Relaxed structures: In2AsSb

In In2AsSb, every In atom was replaced by Al or Ga. Each began in the structure of In2AsSb, and the atoms and the lattice relaxed within its symmetry.

Ga2AsSb (P3m1), held on the lattice of In2AsSb, relaxed in PBE (GPAW):
{"group": "P3m1", "cell": {"a": 4.511, "c": 7.423}, "sites": [["As", "1a", 0, 0, 0.1277], ["Ga", "1a", 0, 0, 0.4862], ["Ga", "1c", "2/3", "1/3", 0.0129], ["Sb", "1c", "2/3", "1/3", 0.6223]]}
